Crystal record: Ge4Si3C3 (R3m)

The starting structure is that of Si (Fd-3m), with 2/5 of the Si replaced by Ge and 3/10 of the Si replaced by C in one ordered arrangement.

PBEsol: plane-wave DFT (VASP), gave the structure

Computing times, on virtual CPUs of a shared server
Method | k-points | One run
PBEsol (VASP) | 10×10×10 | 3.1 min on 8 CPUs
r2SCAN (VASP) | 10×10×10 | 12 min on 4 CPUs
One run is the wall time to compute the 10-atom cell from scratch, at fixed geometry with those k-points, plus any analysis of its bands, orbitals and charges, which differs between methods.

A machine-learned potential finds that this structure, once disturbed, distorts and gains at least 431 meV per atom. The density of states is a broadened average over interpolated bands, and can be 20% or more from the value at the Fermi level itself. The formation energy's elemental references include diamond-cubic C.

Method | Formation energy (eV/atom) | Volume per atom (Å³) | Density of states at E_F (states/eV per atom)
PBEsol | 0.899 | 15.81 | 0.26

It has no band gap in PBEsol. The tight-binding model GFN1-xTB disagrees on the volume per atom, giving 16.95 Å³. The machine-learned potential SevenNet-0 has no result, as its cell changes shape by over a third as it relaxes.

In PBEsol it is unstable against its elements.

data_Ge4Si3C3
_symmetry_space_group_name_H-M 'R3m'
_symmetry_Int_Tables_number 160
_cell_length_a 3.524
_cell_length_b 3.524
_cell_length_c 44.108
_cell_angle_alpha 90
_cell_angle_beta 90
_cell_angle_gamma 120
loop_
_atom_site_label
_atom_site_fract_x
_atom_site_fract_y
_atom_site_fract_z
C1 0 0 0.8501
C2 0 0 0.5073
C3 0 0 0.295
Si1 0 0 0.1063
Si2 0 0 0.8921
Si3 0 0 0.6398
Ge1 0 0 0.053
Ge2 0 0 0.6938
Ge3 0 0 0.4632
Ge4 0 0 0.2493